Computed properties of MgSc2GeO6 (P-6m2)

The starting structure is that of InGaO3 (P6_3/mmc), with In replaced by Sc and Ga replaced by equal parts of Mg and Ge in one ordered arrangement.

Method
We optimised the atoms and lattice with plane-wave HSE06 in VASP, keeping the symmetry. For comparison we relaxed it with r2SCAN (VASP).

Computing times, on virtual CPUs of a shared Intel Xeon server
Method | k-points | One run
HSE06 (VASP) | 6×6×2 | 14 min on 16 CPUs
r2SCAN (VASP) | 8×8×2 | 2.6 min on 1 CPU
RPA@r2SCAN (VASP) | n/a | 47 min on 16 CPUs
HSE06+BSE (VASP) | 11×11×3 | 22 min on 16 CPUs
One run is the wall time to compute the 10-atom cell from scratch, at fixed geometry with those k-points, plus any analysis of its bands, orbitals and charges, which differs between methods. Semilocal runs correct the energies, forces and stresses of HSE06 (VASP) for a coarse k-mesh, and a single run's time leaves them out. The time of a method with +BSE in its name includes its semilocal bands and screening, but not the run whose gap it borrows. The RPA's time for a cell covers about twenty starts of its program, on the primitive cell and several k-meshes, which count as one run.

A machine-learned potential finds that this structure, once disturbed, distorts and gains at least 19 meV per atom. The HSE06 k-mesh is coarse, which can put its gap about 0.05 eV off.

Properties
Property | Method and value
Band gap (eV) | HSE06 gives 3.05, r2SCAN gives 1.93
Formation energy (eV/atom) | HSE06 gives −2.844, r2SCAN gives −2.969
Volume per atom (Å³) | HSE06 gives 11.14, r2SCAN gives 11.17
Harmonic-mean electron mass (m_e) | r2SCAN gives 0.708

In HSE06 the gap is direct; the valence edge is mainly O p; the conduction edge is mainly O p and Ge s. TASK in the program GPAW has no result, as it didn't converge within the allowed steps. Excitons were added by the Bethe-Salpeter equation (HSE06+BSE, in VASP), on r2SCAN bands moved rigidly to the gap of HSE06. The equation's k-mesh and limited bands can put its refractive index 5% off, or 10% near the absorption edge. HSE06's gap is often 1 to 3 eV too narrow in a wide-gap crystal, and about 1 eV in a thin film, which puts the excitons too low by as much, and an index up to 15% too high. In HSE06+BSE, the mean refractive index at 589 nm is 2.09.

Stability
At 0 K, optPBE-vdW in the program VASP finds no imaginary vibration at the zone centre, though the machine-learned potential SevenNet-0 finds it unstable, with imaginary vibration at the zone centre (down to 127i cm⁻¹). The RPA's numerical error is about 5 meV per atom in a crystal with a clear gap and 15 in one without, or at times three times that, so it doesn't resolve smaller differences. In RPA@r2SCAN (VASP), at the HSE06 geometry, this crystal's formation energy from the elements is −2.957 eV/atom.

Structure
data_MgSc2GeO6
_symmetry_space_group_name_H-M 'P-6m2'
_symmetry_Int_Tables_number 187
_cell_length_a 3.384
_cell_length_b 3.384
_cell_length_c 11.227
_cell_angle_alpha 90
_cell_angle_beta 90
_cell_angle_gamma 120
loop_
_atom_site_label
_atom_site_fract_x
_atom_site_fract_y
_atom_site_fract_z
O1 0.3333 0.6667 0.1561
O2 0.6667 0.3333 0.3195
O3 0 0 0
O4 0 0 0.5
Mg1 0.6667 0.3333 0.5
Sc1 0 0 0.2696
Ge1 0.3333 0.6667 0